Relaxed structures: MgZnSe2

Biaxial strain was applied to MgZnSe2 in the (0001) plane. Positive strain is tensile. The atoms and the rest of the lattice relaxed, so that the only stress is the imposed one.

MgZnSe2 (P3m1), relaxed in revTPSS (VASP):
{"group": "P3m1", "cell": {"a": 4.107, "c": 6.718}, "sites": [["Mg", "1b", "1/3", "2/3", 0.5049], ["Se", "1b", "1/3", "2/3", 0.89], ["Se", "1c", "2/3", "1/3", 0.3712], ["Zn", "1c", "2/3", "1/3", 0.0059]]}

MgZnSe2 (P3m1), -0.5% biaxial strain in the (0001) plane, relaxed in PBEsol (Quantum ESPRESSO):
{"group": "P3m1", "cell": {"a": 4.061, "c": 6.733}, "sites": [["Mg", "1b", "1/3", "2/3", 0.5067], ["Se", "1b", "1/3", "2/3", 0.8899], ["Se", "1c", "2/3", "1/3", 0.3688], ["Zn", "1c", "2/3", "1/3", 0.0066]]}

MgZnSe2 (P3m1), -0.5% biaxial strain in the (0001) plane, relaxed in LDA (VASP):
{"group": "P3m1", "cell": {"a": 4.021, "c": 6.679}, "sites": [["Mg", "1b", "1/3", "2/3", 0.5071], ["Se", "1b", "1/3", "2/3", 0.89], ["Se", "1c", "2/3", "1/3", 0.3683], ["Zn", "1c", "2/3", "1/3", 0.0067]]}

MgZnSe2 (P3m1), -0.5% biaxial strain in the (0001) plane, relaxed in revTPSS (VASP):
{"group": "P3m1", "cell": {"a": 4.086, "c": 6.744}, "sites": [["Mg", "1b", "1/3", "2/3", 0.5059], ["Se", "1b", "1/3", "2/3", 0.8893], ["Se", "1c", "2/3", "1/3", 0.3702], ["Zn", "1c", "2/3", "1/3", 0.0066]]}

MgZnSe2 (P3m1), -1% biaxial strain in the (0001) plane, relaxed in LDA (VASP):
{"group": "P3m1", "cell": {"a": 4.001, "c": 6.705}, "sites": [["Mg", "1b", "1/3", "2/3", 0.5081], ["Se", "1b", "1/3", "2/3", 0.8893], ["Se", "1c", "2/3", "1/3", 0.3672], ["Zn", "1c", "2/3", "1/3", 0.0074]]}

MgZnSe2 (P3m1), -1% biaxial strain in the (0001) plane, relaxed in revTPSS (VASP):
{"group": "P3m1", "cell": {"a": 4.065, "c": 6.77}, "sites": [["Mg", "1b", "1/3", "2/3", 0.5069], ["Se", "1b", "1/3", "2/3", 0.8886], ["Se", "1c", "2/3", "1/3", 0.3692], ["Zn", "1c", "2/3", "1/3", 0.0073]]}

MgZnSe2 (P3m1), -1.5% biaxial strain in the (0001) plane, relaxed in PBEsol (Quantum ESPRESSO):
{"group": "P3m1", "cell": {"a": 4.02, "c": 6.784}, "sites": [["Mg", "1b", "1/3", "2/3", 0.5087], ["Se", "1b", "1/3", "2/3", 0.8885], ["Se", "1c", "2/3", "1/3", 0.3668], ["Zn", "1c", "2/3", "1/3", 0.008]]}

MgZnSe2 (P3m1), -1.5% biaxial strain in the (0001) plane, relaxed in LDA (VASP):
{"group": "P3m1", "cell": {"a": 3.98, "c": 6.73}, "sites": [["Mg", "1b", "1/3", "2/3", 0.509], ["Se", "1b", "1/3", "2/3", 0.8886], ["Se", "1c", "2/3", "1/3", 0.3663], ["Zn", "1c", "2/3", "1/3", 0.0081]]}

MgZnSe2 (P3m1), -1.5% biaxial strain in the (0001) plane, relaxed in revTPSS (VASP):
{"group": "P3m1", "cell": {"a": 4.045, "c": 6.796}, "sites": [["Mg", "1b", "1/3", "2/3", 0.5079], ["Se", "1b", "1/3", "2/3", 0.8879], ["Se", "1c", "2/3", "1/3", 0.3681], ["Zn", "1c", "2/3", "1/3", 0.008]]}

MgZnSe2 (P3m1), -1.5% biaxial strain in the (0001) plane, other dimensions held, relaxed in PBEsol (Quantum ESPRESSO):
{"group": "P3m1", "cell": {"a": 4.02, "c": 6.707}, "sites": [["Mg", "1b", "1/3", "2/3", 0.5078], ["Se", "1b", "1/3", "2/3", 0.8892], ["Se", "1c", "2/3", "1/3", 0.368], ["Zn", "1c", "2/3", "1/3", 0.0069]]}

MgZnSe2 (P3m1), -1.5% biaxial strain in the (0001) plane, other dimensions held, relaxed in LDA (VASP):
{"group": "P3m1", "cell": {"a": 3.98, "c": 6.654}, "sites": [["Mg", "1b", "1/3", "2/3", 0.5082], ["Se", "1b", "1/3", "2/3", 0.8893], ["Se", "1c", "2/3", "1/3", 0.3675], ["Zn", "1c", "2/3", "1/3", 0.007]]}

MgZnSe2 (P3m1), -1.5% biaxial strain in the (0001) plane, other dimensions held, relaxed in revTPSS (VASP):
{"group": "P3m1", "cell": {"a": 4.045, "c": 6.718}, "sites": [["Mg", "1b", "1/3", "2/3", 0.507], ["Se", "1b", "1/3", "2/3", 0.8888], ["Se", "1c", "2/3", "1/3", 0.3694], ["Zn", "1c", "2/3", "1/3", 0.0069]]}
